Computed properties of In3Ga2AlP4Sb2 (Cm)

In3Ga2AlP4Sb2 was built from In5AlP4Sb2 (Cm; itself made from InP by substitution) by replacing 40% of the In by Ga in an ordered pattern.

We optimised the atoms and lattice with plane-wave r2SCAN in VASP, keeping the symmetry. We then ran the hybrid HSE06 (VASP) on the result. For comparison we relaxed it with PBEsol (VASP).

Computing times, on virtual CPUs of a shared Intel Xeon server
Method | k-points | One run
r2SCAN (VASP) | 6×4×6 | 3.6 min on 6 CPUs
PBEsol (VASP) | 6×4×6 | 4 min on 2 CPUs
HSE06 (VASP) | 4×2×4 | 9.1 min on 16 CPUs
One run is the wall time to compute the 12-atom cell from scratch, at fixed geometry with those k-points, plus any analysis of its bands, orbitals and charges, which differs between methods.

Spin-orbit coupling is left out of the properties listed below, though the crystal holds Sb. The formation energy's elemental references include orthorhombic P.

data_In3Ga2AlP4Sb2
_symmetry_space_group_name_H-M 'Cm'
_symmetry_Int_Tables_number 8
_cell_length_a 21.779
_cell_length_b 4.168
_cell_length_c 7.246
_cell_angle_alpha 90
_cell_angle_beta 109.39
_cell_angle_gamma 90
loop_
_atom_site_label
_atom_site_fract_x
_atom_site_fract_y
_atom_site_fract_z
Al1 0.3275 0 0.687
P1 0.6259 0 0.6094
P2 0.2951 0 0.9687
P3 0.9526 0 0.2799
P4 0.1303 0 0.1448
In1 0.0076 0 0.0244
Ga1 0.6632 0 0.3306
In2 0.4999 0 0.4781
In3 0.1674 0 0.8337
Ga2 0.836 0 0.1526
Sb1 0.7903 0 0.4545
Sb2 0.4542 0 0.7864

Property | Method and value
Band gap (eV) | r2SCAN gives 0.00, HSE06 gives 0.29, PBEsol gives 0.00
Formation energy (eV/atom) | r2SCAN gives −0.302, PBEsol gives −0.163
Volume per atom (Å³) | r2SCAN gives 25.85, PBEsol gives 25.56

It has no band gap in r2SCAN.

At 0 K, the machine-learned potential PET-MAD-S 1.6 finds no imaginary vibration in a supercell of 24 atoms. Its r2SCAN energy of mixing from In5AlP4Sb2 and Ga5AlP4Sb2 in the Cm structure is +25 meV/atom.